Computed properties of In2CH2 (P-3m1)

This crystal was built from Y2CF2 (P-3m1) by replacing Y by In, then replacing F by H.

We optimised the atoms and lattice with plane-wave r2SCAN in our DFT code, keeping the symmetry. For comparison we relaxed it with the hybrid HSE06 (our DFT code) and PBEsol (our DFT code).

Computing times, on virtual CPUs of a shared AMD EPYC server
Method | k-points | One run
r2SCAN (our DFT code) | 9×9×5 | 23 s on 1 CPU
PBEsol (our DFT code) | 9×9×5 | 13 s on 1 CPU
TM (VASP) | 9×9×5 | not given
r2SCAN0 (our DFT code) | 5×5×3 | 38 s on 1 CPU
HSE06 (our DFT code) | 9×9×5 | 47 s on 2 CPUs
HSE06 (VASP) | 10×10×6 | not given
RPA@r2SCAN (VASP) | n/a | not given
One run is the wall time to compute the 5-atom cell from scratch, at fixed geometry with those k-points, plus any analysis of its bands, orbitals and charges, which differs between methods. HSE06 (VASP) takes its exact exchange from every second k-point along each axis. Semilocal runs correct the energies, forces and stresses of r2SCAN0 (our DFT code) for a coarse k-mesh, and a single run's time leaves them out. The RPA's time for a cell covers about twenty starts of its program, on the primitive cell and several k-meshes, which count as one run.

An atom moved by 1.9 Å as the cell relaxed, so its bonds may not be those that it was built with. The cell's proportions changed by 34% as it relaxed. The formation energy's elemental references include diamond-cubic C.

The crystal is trigonal (P-3m1). Its primitive cell in POSCAR format:
In2CH2
1.0
3.5263 0 0
-1.7632 3.0539 0
0 0 8.0795
C H In
1 2 2
Direct
0 0 0
0.3333 0.6667 0.3602
0.6667 0.3333 0.6398
0.3333 0.6667 0.1471
0.6667 0.3333 0.8529

Band gap (eV): r2SCAN gives 1.24, HSE06 gives 1.80, PBEsol gives 0.96
Formation energy (eV/atom): r2SCAN gives 0.596, HSE06 gives 0.662, PBEsol gives 0.670
Volume per atom (Å³): r2SCAN gives 17.40, HSE06 gives 17.62, PBEsol gives 16.65
Harmonic-mean electron mass (m_e): r2SCAN gives 0.165, HSE06 gives 0.190, PBEsol gives 0.145
Highest TO phonon at Γ (cm⁻¹): r2SCAN gives 1802, HSE06 gives 1818, PBEsol gives 1741

In r2SCAN the gap is direct; the valence edge is mainly C p; the conduction edge is mainly C s and In s. TM in the program VASP disagrees on the harmonic-mean electron mass, giving 0.452 m_e. LDA in the program Quantum ESPRESSO disagrees on the harmonic-mean electron mass, giving 0.444 m_e.

At 0 K, r2SCAN finds no imaginary vibration at the zone centre, though PBEsol finds almost no stiffness against one strain. In r2SCAN it is unstable against its elements. The RPA's numerical error is about 5 meV per atom in a crystal with a clear gap and 15 in one without, or at times three times that, so it doesn't resolve smaller differences. In RPA@r2SCAN (VASP), at the r2SCAN geometry, this crystal's formation energy from the elements is 0.652 eV/atom.